Relaxed structures: Mg4SSe3

A uniaxial stress strained Mg4SSe3 along [110]. Positive strain is tensile. The atoms and the rest of the lattice relaxed, so that the only stress is the imposed one.

Mg4SSe3 (Pm-3m), relaxed in r2SCAN (VASP):
{"group": "Pm-3m", "cell": {"a": 5.4}, "sites": [["Mg", "1a", 0, 0, 0], ["Mg", "3c", 0, 0.5, 0.5], ["S", "1b", 0.5, 0.5, 0.5], ["Se", "3d", 0, 0, 0.5]]}

Mg4SSe3 (Pm-3m), relaxed in PBEsol (VASP):
{"group": "Pm-3m", "cell": {"a": 5.384}, "sites": [["Mg", "1a", 0, 0, 0], ["Mg", "3c", 0, 0.5, 0.5], ["S", "1b", 0.5, 0.5, 0.5], ["Se", "3d", 0, 0, 0.5]]}

Mg4SSe3 (Pm-3m), relaxed in optPBE-vdW (VASP):
{"group": "Pm-3m", "cell": {"a": 5.447}, "sites": [["Mg", "1a", 0, 0, 0], ["Mg", "3c", 0, 0.5, 0.5], ["S", "1b", 0.5, 0.5, 0.5], ["Se", "3d", 0, 0, 0.5]]}

Mg4SSe3 (Pm-3m), relaxed in BLYP (SIESTA):
{"group": "Pm-3m", "cell": {"a": 5.547}, "sites": [["Mg", "1a", 0, 0, 0], ["Mg", "3c", 0, 0.5, 0.5], ["S", "1b", 0.5, 0.5, 0.5], ["Se", "3d", 0, 0, 0.5]]}

Mg4SSe3 (Pm-3m), -1.6% uniaxial strain along [110], relaxed in r2SCAN (VASP):
{"group": "Cmmm", "cell": {"a": 7.515, "b": 7.661, "c": 5.421}, "sites": [["Mg", "2a", 0, 0, 0], ["Mg", "2b", 0, 0.5, 0], ["Mg", "4f", 0.25, 0.25, 0.5], ["S", "2c", 0, 0.5, 0.5], ["Se", "2d", 0, 0, 0.5], ["Se", "4e", 0.25, 0.25, 0]]}

Mg4SSe3 (Pm-3m), -1.6% uniaxial strain along [110], relaxed in PBEsol (VASP):
{"group": "Cmmm", "cell": {"a": 7.493, "b": 7.646, "c": 5.401}, "sites": [["Mg", "2a", 0, 0, 0], ["Mg", "2b", 0, 0.5, 0], ["Mg", "4f", 0.25, 0.25, 0.5], ["S", "2c", 0, 0.5, 0.5], ["Se", "2d", 0, 0, 0.5], ["Se", "4e", 0.25, 0.25, 0]]}

Mg4SSe3 (Pm-3m), -1.6% uniaxial strain along [110], relaxed in optPBE-vdW (VASP):
{"group": "Cmmm", "cell": {"a": 7.58, "b": 7.728, "c": 5.467}, "sites": [["Mg", "2a", 0, 0, 0], ["Mg", "2b", 0, 0.5, 0], ["Mg", "4f", 0.25, 0.25, 0.5], ["S", "2c", 0, 0.5, 0.5], ["Se", "2d", 0, 0, 0.5], ["Se", "4e", 0.25, 0.25, 0]]}

Mg4SSe3 (Pm-3m), -1.6% uniaxial strain along [110], relaxed in BLYP (SIESTA):
{"group": "Cmmm", "cell": {"a": 7.719, "b": 7.862, "c": 5.569}, "sites": [["Mg", "2a", 0, 0, 0], ["Mg", "2b", 0, 0.5, 0], ["Mg", "4f", 0.25, 0.25, 0.5], ["S", "2c", 0, 0.5, 0.5], ["Se", "2d", 0, 0, 0.5], ["Se", "4e", 0.25, 0.25, 0]]}

Mg4SSe3 (Pm-3m), -0.8% uniaxial strain along [110], relaxed in r2SCAN (VASP):
{"group": "Cmmm", "cell": {"a": 7.576, "b": 7.648, "c": 5.411}, "sites": [["Mg", "2a", 0, 0, 0], ["Mg", "2b", 0, 0.5, 0], ["Mg", "4f", 0.25, 0.25, 0.5], ["S", "2c", 0, 0.5, 0.5], ["Se", "2d", 0, 0, 0.5], ["Se", "4e", 0.25, 0.25, 0]]}

Mg4SSe3 (Pm-3m), -0.8% uniaxial strain along [110], relaxed in PBEsol (VASP):
{"group": "Cmmm", "cell": {"a": 7.554, "b": 7.63, "c": 5.393}, "sites": [["Mg", "2a", 0, 0, 0], ["Mg", "2b", 0, 0.5, 0], ["Mg", "4f", 0.25, 0.25, 0.5], ["S", "2c", 0, 0.5, 0.5], ["Se", "2d", 0, 0, 0.5], ["Se", "4e", 0.25, 0.25, 0]]}

Mg4SSe3 (Pm-3m), -0.8% uniaxial strain along [110], relaxed in optPBE-vdW (VASP):
{"group": "Cmmm", "cell": {"a": 7.642, "b": 7.715, "c": 5.457}, "sites": [["Mg", "2a", 0, 0, 0], ["Mg", "2b", 0, 0.5, 0], ["Mg", "4f", 0.25, 0.25, 0.5], ["S", "2c", 0, 0.5, 0.5], ["Se", "2d", 0, 0, 0.5], ["Se", "4e", 0.25, 0.25, 0]]}

Mg4SSe3 (Pm-3m), -0.8% uniaxial strain along [110], relaxed in BLYP (SIESTA):
{"group": "Cmmm", "cell": {"a": 7.781, "b": 7.854, "c": 5.558}, "sites": [["Mg", "2a", 0, 0, 0], ["Mg", "2b", 0, 0.5, 0], ["Mg", "4f", 0.25, 0.25, 0.5], ["S", "2c", 0, 0.5, 0.5], ["Se", "2d", 0, 0, 0.5], ["Se", "4e", 0.25, 0.25, 0]]}

Mg4SSe3 (Pm-3m), +0.8% uniaxial strain along [110], relaxed in r2SCAN (VASP):
{"group": "Cmmm", "cell": {"a": 7.626, "b": 7.698, "c": 5.389}, "sites": [["Mg", "2a", 0, 0, 0], ["Mg", "2b", 0, 0.5, 0], ["Mg", "4f", 0.25, 0.25, 0.5], ["S", "2c", 0, 0.5, 0.5], ["Se", "2d", 0, 0, 0.5], ["Se", "4e", 0.25, 0.25, 0]]}

Mg4SSe3 (Pm-3m), +0.8% uniaxial strain along [110], relaxed in PBEsol (VASP):
{"group": "Cmmm", "cell": {"a": 7.6, "b": 7.676, "c": 5.375}, "sites": [["Mg", "2a", 0, 0, 0], ["Mg", "2b", 0, 0.5, 0], ["Mg", "4f", 0.25, 0.25, 0.5], ["S", "2c", 0, 0.5, 0.5], ["Se", "2d", 0, 0, 0.5], ["Se", "4e", 0.25, 0.25, 0]]}

Mg4SSe3 (Pm-3m), +0.8% uniaxial strain along [110], relaxed in optPBE-vdW (VASP):
{"group": "Cmmm", "cell": {"a": 7.692, "b": 7.765, "c": 5.437}, "sites": [["Mg", "2a", 0, 0, 0], ["Mg", "2b", 0, 0.5, 0], ["Mg", "4f", 0.25, 0.25, 0.5], ["S", "2c", 0, 0.5, 0.5], ["Se", "2d", 0, 0, 0.5], ["Se", "4e", 0.25, 0.25, 0]]}

Mg4SSe3 (Pm-3m), +0.8% uniaxial strain along [110], relaxed in BLYP (SIESTA):
{"group": "Cmmm", "cell": {"a": 7.834, "b": 7.907, "c": 5.535}, "sites": [["Mg", "2a", 0, 0, 0], ["Mg", "2b", 0, 0.5, 0], ["Mg", "4f", 0.25, 0.25, 0.5], ["S", "2c", 0, 0.5, 0.5], ["Se", "2d", 0, 0, 0.5], ["Se", "4e", 0.25, 0.25, 0]]}

Mg4SSe3 (Pm-3m), +1.6% uniaxial strain along [110], relaxed in r2SCAN (VASP):
{"group": "Cmmm", "cell": {"a": 7.617, "b": 7.759, "c": 5.378}, "sites": [["Mg", "2a", 0, 0, 0], ["Mg", "2b", 0, 0.5, 0], ["Mg", "4f", 0.25, 0.25, 0.5], ["S", "2c", 0, 0.5, 0.5], ["Se", "2d", 0, 0, 0.5], ["Se", "4e", 0.25, 0.25, 0]]}

Mg4SSe3 (Pm-3m), +1.6% uniaxial strain along [110], relaxed in PBEsol (VASP):
{"group": "Cmmm", "cell": {"a": 7.587, "b": 7.737, "c": 5.366}, "sites": [["Mg", "2a", 0, 0, 0], ["Mg", "2b", 0, 0.5, 0], ["Mg", "4f", 0.25, 0.25, 0.5], ["S", "2c", 0, 0.5, 0.5], ["Se", "2d", 0, 0, 0.5], ["Se", "4e", 0.25, 0.25, 0]]}

Mg4SSe3 (Pm-3m), +1.6% uniaxial strain along [110], relaxed in optPBE-vdW (VASP):
{"group": "Cmmm", "cell": {"a": 7.682, "b": 7.827, "c": 5.426}, "sites": [["Mg", "2a", 0, 0, 0], ["Mg", "2b", 0, 0.5, 0], ["Mg", "4f", 0.25, 0.25, 0.5], ["S", "2c", 0, 0.5, 0.5], ["Se", "2d", 0, 0, 0.5], ["Se", "4e", 0.25, 0.25, 0]]}

Mg4SSe3 (Pm-3m), +1.6% uniaxial strain along [110], relaxed in BLYP (SIESTA):
{"group": "Cmmm", "cell": {"a": 7.827, "b": 7.97, "c": 5.522}, "sites": [["Mg", "2a", 0, 0, 0], ["Mg", "2b", 0, 0.5, 0], ["Mg", "4f", 0.25, 0.25, 0.5], ["S", "2c", 0, 0.5, 0.5], ["Se", "2d", 0, 0, 0.5], ["Se", "4e", 0.25, 0.25, 0]]}

Mg4SSe3 (Pm-3m), +1.6% uniaxial strain along [110], other dimensions held, relaxed in r2SCAN (VASP):
{"group": "Cmmm", "cell": {"a": 7.637, "b": 7.759, "c": 5.4}, "sites": [["Mg", "2a", 0, 0, 0], ["Mg", "2b", 0, 0.5, 0], ["Mg", "4f", 0.25, 0.25, 0.5], ["S", "2c", 0, 0.5, 0.5], ["Se", "2d", 0, 0, 0.5], ["Se", "4e", 0.25, 0.25, 0]]}

Mg4SSe3 (Pm-3m), +1.6% uniaxial strain along [110], other dimensions held, relaxed in PBEsol (VASP):
{"group": "Cmmm", "cell": {"a": 7.615, "b": 7.737, "c": 5.384}, "sites": [["Mg", "2a", 0, 0, 0], ["Mg", "2b", 0, 0.5, 0], ["Mg", "4f", 0.25, 0.25, 0.5], ["S", "2c", 0, 0.5, 0.5], ["Se", "2d", 0, 0, 0.5], ["Se", "4e", 0.25, 0.25, 0]]}

Mg4SSe3 (Pm-3m), +1.6% uniaxial strain along [110], other dimensions held, relaxed in optPBE-vdW (VASP):
{"group": "Cmmm", "cell": {"a": 7.704, "b": 7.827, "c": 5.447}, "sites": [["Mg", "2a", 0, 0, 0], ["Mg", "2b", 0, 0.5, 0], ["Mg", "4f", 0.25, 0.25, 0.5], ["S", "2c", 0, 0.5, 0.5], ["Se", "2d", 0, 0, 0.5], ["Se", "4e", 0.25, 0.25, 0]]}

Mg4SSe3 (Pm-3m), +1.6% uniaxial strain along [110], other dimensions held, relaxed in BLYP (SIESTA):
{"group": "Cmmm", "cell": {"a": 7.844, "b": 7.97, "c": 5.547}, "sites": [["Mg", "2a", 0, 0, 0], ["Mg", "2b", 0, 0.5, 0], ["Mg", "4f", 0.25, 0.25, 0.5], ["S", "2c", 0, 0.5, 0.5], ["Se", "2d", 0, 0, 0.5], ["Se", "4e", 0.25, 0.25, 0]]}
